Crystal record: Na3LiC4 (Pmm2)

This crystal was built from LiC (Immm) by replacing 75% of the Li by Na in an ordered pattern.

How was it computed?
We optimised the atoms and lattice with plane-wave PBE in VASP, keeping the symmetry. For comparison we relaxed it with the machine-learned potential MACE-MPA-0+D3(BJ).

The formation energy's elemental references include diamond-cubic C.

What does the calculation predict?
Property | PBE | MACE-MPA-0+D3(BJ)
Band gap (eV) | 3.26 | n/a
Formation energy (eV/atom) | 0.137 | 0.158
Volume per atom (Å³) | 16.71 | 15.90
Mean static permittivity | 8.2 | n/a
Harmonic-mean electron mass (m_e) | 0.814 | n/a
Mean electronic permittivity | 2.72 | n/a

In PBE the gap is nearly direct in this ordered cell; the valence edge is mainly C p.

What is known of its stability?
At 0 K, PBE finds it unstable against strain. In PBE it is unstable against its elements.

Where are the atoms?
The crystal is orthorhombic (Pmm2). Its primitive cell in POSCAR format:
Na3LiC4
1.0
0 0 4.0989
0 -5.276 0
6.1799 0 0
Na Li C
3 1 4
Direct
0 0.5 0.2414
0.5 0 0.7521
0 0.5 0.7512
0.5 0 0.2713
0 0.1194 0.01
0.5 0.6199 0.482
0 0.8806 0.01
0.5 0.3801 0.482

Na has 6 C at 2.46 to 2.71 Å.

Computing times, on virtual CPUs of a shared server
Method | k-points | One run
PBE (VASP) | 7×5×4 | 95 s on 1 CPU
MACE-MPA-0+D3(BJ) | n/a | under 1 s on 1 CPU
One run is the wall time to compute the 8-atom cell from scratch, at fixed geometry with those k-points, plus any analysis of its bands, orbitals and charges, which differs between methods.